Magnetic moments of GdWFe11 (Imm2)

The starting structure is Materials Project mp-1225192.

VASP relaxed the atoms and the lattice in PBE+U, with PBE PAW potentials (Fe_pv, Gd, W_sv), a 520 eV cutoff, Gaussian smearing of 0.1 eV, U = 6 eV on Gd f and 6×6×6 k-points along the computed cell's own vectors. The spins are collinear and spin–orbit coupling is left out, so no moment has an orbital part. An atom's moment is the part within a sphere round it, so the atoms' moments needn't add up to the cell's. In a test, such moments on V to Ni lay typically 0.2 to 0.4 μB from measured ordered moments. In a test, a search of spin orders like the one below ended with antiparallel spins for three in four known antiferromagnets, and with parallel ones for seven in eight ferromagnets.

Computing times, on virtual CPUs of a shared Intel Xeon server
Method | k-points | Work | Runs | Total CPU time
PBE+U (VASP) | 6×6×6 | 1 cell of 13 atoms, relaxed | 6 | 32 h
A total includes any relaxation, mostly from another method's geometry, and further runs for band edges, spin states, other properties or references, whose cells and meshes can differ.

The PBE+U formation energy is against the pure elements, each relaxed by the same method, and has no fitted corrections. In a test on known compounds, such values lay typically 0.05 eV per atom from measured enthalpies, and over 0.18 in one case of ten. It doesn't show whether the crystal is stable against other compounds.

The crystal is orthorhombic (Imm2). Its 13-atom cell in POSCAR format:
GdWFe11
1.0
-2.3446 4.2325 4.2784
2.3446 -4.2325 4.2784
2.3446 4.2325 -4.2784
Fe Gd W
11 1 1
Direct
0.766 0.266 0.5
0.2307 0.7307 0.5
0.2246 0.5014 0.7233
0.7781 0.5014 0.2767
0.4985 0.9983 0.9997
0.4985 0.4987 0.5001
0.9986 0.9983 0.4999
0.9986 0.4987 0.0003
0.6437 0.6437 0
0.6411 0.9999 0.6412
0.3586 0.9999 0.3588
0.9936 0.9936 0
0.3694 0.3694 0

Spin moments in μB, in the same order of atoms:
PBE+U: 2.25 1.94 2.21 2.21 1.78 1.78 1.78 1.78 1.93 2.44 2.44 −7.05 −0.66

Net spin moment of the 13-atom cell: PBE+U gives 13.81 μB
Formation energy: PBE+U gives −0.009 eV/atom
Volume: PBE+U gives 13.06 Å³ per atom

In PBE+U the state given has antiparallel spins that don't cancel, and no gap or one of under 0.1 eV. Its spins started with sizes of 3 μB on Fe and 7 μB on Gd. The crystal was first relaxed from a start with the spin of Gd opposed to those of the 3d metals, and one other pattern of signs was then tried at that geometry. The first state is the one given. The other had antiparallel spins that don't cancel, with a net moment of 27.79 μB for this cell, and lay 22 meV per atom of Fe or Gd above it. An order that wasn't tried may lie lower. The relaxation kept the symmetry of the atoms and their starting spins. Any distortions of under 0.02 Å were then averaged out.